Relaxed structures: B3GaN4

In B3GaN4, every B atom was replaced by As or Sb. Each began in the structure of B3GaN4, and the atoms and the lattice relaxed within its symmetry.

B3GaN4 (P3m1), relaxed in N12 (VASP):
{"group": "P3m1", "cell": {"a": 2.678, "c": 8.984}, "sites": [["B", "1b", "1/3", "2/3", 0.5042], ["B", "1c", "2/3", "1/3", 0.2734], ["B", "1c", "2/3", "1/3", 0.7341], ["Ga", "1b", "1/3", "2/3", 0.0021], ["N", "1b", "1/3", "2/3", 0.2165], ["N", "1b", "1/3", "2/3", 0.6748], ["N", "1c", "2/3", "1/3", 0.4449], ["N", "1c", "2/3", "1/3", 0.9002]]}

B3GaN4 (P3m1), relaxed in HISS (our DFT code):
{"group": "P3m1", "cell": {"a": 2.688, "c": 8.978}, "sites": [["B", "1b", "1/3", "2/3", 0.504], ["B", "1c", "2/3", "1/3", 0.2728], ["B", "1c", "2/3", "1/3", 0.7345], ["Ga", "1b", "1/3", "2/3", 0.0016], ["N", "1b", "1/3", "2/3", 0.215], ["N", "1b", "1/3", "2/3", 0.6754], ["N", "1c", "2/3", "1/3", 0.4447], ["N", "1c", "2/3", "1/3", 0.902]]}

As3GaN4 (P3m1), unstable to distortion according to a learned potential, relaxed in r2SCAN (our DFT code):
{"group": "P3m1", "cell": {"a": 3.683, "c": 9.571}, "sites": [["As", "1b", "1/3", "2/3", 0.4942], ["As", "1c", "2/3", "1/3", 0.2406], ["As", "1c", "2/3", "1/3", 0.7408], ["Ga", "1b", "1/3", "2/3", 0.9952], ["N", "1b", "1/3", "2/3", 0.2003], ["N", "1b", "1/3", "2/3", 0.6998], ["N", "1c", "2/3", "1/3", 0.4401], ["N", "1c", "2/3", "1/3", 0.9389]]}

As3GaN4 (P3m1), unstable to distortion according to a learned potential, relaxed in PBEsol (our DFT code):
{"group": "P3m1", "cell": {"a": 3.661, "c": 9.505}, "sites": [["As", "1b", "1/3", "2/3", 0.4916], ["As", "1c", "2/3", "1/3", 0.2383], ["As", "1c", "2/3", "1/3", 0.7394], ["Ga", "1b", "1/3", "2/3", 0.9936], ["N", "1b", "1/3", "2/3", 0.2017], ["N", "1b", "1/3", "2/3", 0.702], ["N", "1c", "2/3", "1/3", 0.4421], ["N", "1c", "2/3", "1/3", 0.9412]]}

As3GaN4 (P3m1), unstable to distortion according to a learned potential, relaxed in HISS (our DFT code):
{"group": "P3m1", "cell": {"a": 3.662, "c": 9.371}, "sites": [["As", "1b", "1/3", "2/3", 0.4936], ["As", "1c", "2/3", "1/3", 0.2404], ["As", "1c", "2/3", "1/3", 0.7387], ["Ga", "1b", "1/3", "2/3", 0.9955], ["N", "1b", "1/3", "2/3", 0.2013], ["N", "1b", "1/3", "2/3", 0.7014], ["N", "1c", "2/3", "1/3", 0.4413], ["N", "1c", "2/3", "1/3", 0.9377]]}

Sb3GaN4 (P3m1), relaxed in r2SCAN (our DFT code):
{"group": "P3m1", "cell": {"a": 3.448, "c": 12.052}, "sites": [["Ga", "1b", "1/3", "2/3", 0.9739], ["N", "1b", "1/3", "2/3", 0.1871], ["N", "1b", "1/3", "2/3", 0.809], ["N", "1c", "2/3", "1/3", 0.0132], ["N", "1c", "2/3", "1/3", 0.3775], ["Sb", "1b", "1/3", "2/3", 0.4703], ["Sb", "1c", "2/3", "1/3", 0.1961], ["Sb", "1c", "2/3", "1/3", 0.723]]}

Sb3GaN4 (P3m1), relaxed in PBEsol (our DFT code):
{"group": "P3m1", "cell": {"a": 3.468, "c": 11.714}, "sites": [["Ga", "1b", "1/3", "2/3", 0.9732], ["N", "1b", "1/3", "2/3", 0.1859], ["N", "1b", "1/3", "2/3", 0.8036], ["N", "1c", "2/3", "1/3", 0.0111], ["N", "1c", "2/3", "1/3", 0.3839], ["Sb", "1b", "1/3", "2/3", 0.4769], ["Sb", "1c", "2/3", "1/3", 0.1982], ["Sb", "1c", "2/3", "1/3", 0.7172]]}

Sb3GaN4 (P3m1), relaxed in N12 (VASP):
{"group": "P3m1", "cell": {"a": 3.443, "c": 11.679}, "sites": [["Ga", "1b", "1/3", "2/3", 0.9727], ["N", "1b", "1/3", "2/3", 0.1873], ["N", "1b", "1/3", "2/3", 0.8035], ["N", "1c", "2/3", "1/3", 0.0119], ["N", "1c", "2/3", "1/3", 0.3833], ["Sb", "1b", "1/3", "2/3", 0.4769], ["Sb", "1c", "2/3", "1/3", 0.1982], ["Sb", "1c", "2/3", "1/3", 0.7163]]}

Sb3GaN4 (P3m1), relaxed in HISS (our DFT code):
{"group": "P3m1", "cell": {"a": 3.385, "c": 12.095}, "sites": [["Ga", "1b", "1/3", "2/3", 0.9748], ["N", "1b", "1/3", "2/3", 0.1865], ["N", "1b", "1/3", "2/3", 0.8125], ["N", "1c", "2/3", "1/3", 0.0175], ["N", "1c", "2/3", "1/3", 0.3696], ["Sb", "1b", "1/3", "2/3", 0.4669], ["Sb", "1c", "2/3", "1/3", 0.1964], ["Sb", "1c", "2/3", "1/3", 0.7258]]}

Sb3GaN4 (P3m1), relaxed in LDA (CP2K):
{"group": "P3m1", "cell": {"a": 3.477, "c": 11.684}, "sites": [["Ga", "1b", "1/3", "2/3", 0.976], ["N", "1b", "1/3", "2/3", 0.1784], ["N", "1b", "1/3", "2/3", 0.806], ["N", "1c", "2/3", "1/3", 0.0104], ["N", "1c", "2/3", "1/3", 0.3826], ["Sb", "1b", "1/3", "2/3", 0.478], ["Sb", "1c", "2/3", "1/3", 0.1986], ["Sb", "1c", "2/3", "1/3", 0.7199]]}
